Relaxed structures: Ni3Fe

Films of Ni3Fe with (100) faces were cut to different thicknesses. Each has the bulk's composition, and bare surfaces. Indices refer to the conventional cell of the ordered crystal (Pmmn). On the hexagonal axes of the simpler crystal in which Fe and Ni aren't told apart, (100) is of the type {0001}. The in-plane lattice was held at the bulk's, and all atoms relaxed.

Ni3Fe (Pmmn), spin-polarized, relaxed in PBEsol (VASP):
{"group": "Pmmn", "origin": 2, "cell": {"a": 3.996, "b": 4.937, "c": 4.285}, "sites": [["Fe", "2b", 0.25, 0.75, 0.1662], ["Ni", "2a", 0.25, 0.25, 0.1696], ["Ni", "4e", 0.25, 0.5015, 0.6672]]}

The (100) surface of Ni3Fe (Pmmn), 4.0 Å film, spin-polarized, relaxed in PBEsol (VASP):
8
Lattice="4.9374 0 0 0 4.2849 0 0 0 14.9981" pbc="T T F"
Ni 1.209 1.416 6.53
Ni 3.728 1.416 6.53
Ni 0 3.566 6.525
Fe 2.469 3.579 6.539
Fe 0 0.706 8.459
Ni 2.469 0.719 8.473
Ni 1.26 2.869 8.469
Ni 3.678 2.869 8.469

The (100) surface of Ni3Fe (Pmmn), 6.0 Å film, spin-polarized, relaxed in PBEsol (VASP):
12
Lattice="4.9374 0 0 0 4.2849 0 0 0 16.9963" pbc="T T F"
Ni 1.213 1.415 6.529
Ni 3.724 1.415 6.529
Ni 0 3.581 6.498
Fe 2.469 3.567 6.543
Fe 0 0.703 8.498
Ni 2.469 0.742 8.498
Ni 1.225 2.859 8.498
Ni 3.713 2.859 8.498
Ni 1.213 1.415 10.467
Ni 3.724 1.415 10.467
Ni 0 3.581 10.498
Fe 2.469 3.567 10.454

The (100) surface of Ni3Fe (Pmmn), 8.0 Å film, spin-polarized, relaxed in PBEsol (VASP):
16
Lattice="4.9374 0 0 0 4.2849 0 0 0 18.9944" pbc="T T F"
Ni 1.213 1.424 6.53
Ni 3.725 1.424 6.53
Ni 0 3.588 6.502
Fe 2.469 3.574 6.539
Fe 0 0.708 8.499
Ni 2.469 0.738 8.481
Ni 1.224 2.861 8.501
Ni 3.713 2.861 8.501
Ni 1.245 1.424 10.493
Ni 3.693 1.424 10.493
Ni 0 3.547 10.513
Fe 2.469 3.577 10.496
Fe 0 0.711 12.455
Ni 2.469 0.697 12.492
Ni 1.256 2.861 12.465
Ni 3.681 2.861 12.465
